Relaxed structures: TiWO5

In TiWO5 at 8 GPa, every Ti atom was replaced by Si or Nb. Each began in the structure of TiWO5, and the atoms and the lattice relaxed at 8 GPa within its symmetry.

SiWO5 (I4mm), at 8 GPa, relaxed in PBE (VASP):
{"group": "I4mm", "cell": {"a": 4.915, "c": 8.315}, "sites": [["O", "2a", 0, 0, 0.0077], ["O", "8c", 0.2392, 0.2392, 0.2476], ["Si", "2a", 0, 0, 0.2081], ["W", "2a", 0, 0, 0.7936]]}
